Relaxed structures: WTiO4

Films of WTiO4 with (001) faces were cut to different thicknesses. Each has the bulk's composition, and bare surfaces. Indices refer to the conventional cell of the ordered crystal (P21/c). On the tetragonal axes of the simpler crystal in which Ti and W aren't told apart, (001) is of the type {101}. The in-plane lattice was held at the bulk's, and all atoms relaxed.

The (001) surface of WTiO4 (P21/c), 5.0 Å film, relaxed in PBE (Quantum ESPRESSO):
12
Lattice="5.6124 0 0 0 4.7961 0 0 0 17.0009" pbc="T T F"
O 3.325 1.16 6.293
O 0.44 1.135 6.868
Ti 2.071 2.017 7.196
O 3.275 3.609 7.512
W 4.486 0.453 7.773
O 0.243 3.616 8.205
O 2.717 1.218 8.796
W 4.087 2.851 9.228
O 5.297 1.211 9.489
Ti 0.889 4.415 9.805
O 2.52 3.533 10.133
O 5.247 3.559 10.707

The (001) surface of WTiO4 (P21/c), 7.5 Å film, relaxed in PBE (Quantum ESPRESSO):
18
Lattice="5.6124 0 0 0 4.7961 0 0 0 19.4843" pbc="T T F"
O 3.47 1.02 6.565
O 0.635 1.346 6.574
W 4.979 0.233 7.309
Ti 2.172 2.326 7.467
O 0.897 3.777 7.867
O 3.76 3.456 7.951
O 4.842 1.022 9.023
O 2.031 1.365 9.071
Ti 0.817 0 9.742
W 3.623 2.398 9.742
O 5.216 3.431 10.414
O 2.405 3.774 10.462
O 3.487 1.34 11.533
O 0.737 1.019 11.617
Ti 5.074 2.471 12.017
W 2.268 4.563 12.175
O 0.999 3.45 12.911
O 3.776 3.776 12.919

The (001) surface of WTiO4 (P21/c), 9.9 Å film, relaxed in PBE (Quantum ESPRESSO):
24
Lattice="5.6124 0 0 0 4.7961 0 0 0 21.9678" pbc="T T F"
O 2.997 1.182 6.377
O 0.179 1.446 6.804
W 4.367 0.558 7.441
Ti 1.935 2.354 7.544
O 3.552 3.619 7.912
O 0.776 3.863 8.015
O 1.808 1.334 9.155
O 4.741 0.762 9.321
W 3.514 2.301 9.574
Ti 0.785 4.451 9.759
O 5.164 3.147 10.39
O 2.469 3.76 10.474
O 3.451 1.361 11.494
O 0.756 0.749 11.578
Ti 5.135 2.053 12.208
W 2.406 4.699 12.393
O 1.179 3.16 12.647
O 4.112 3.732 12.812
O 5.144 1.465 13.953
O 2.368 1.22 14.056
Ti 3.985 4.752 14.424
W 1.554 2.956 14.527
O 0.129 3.844 15.164
O 2.923 3.58 15.591
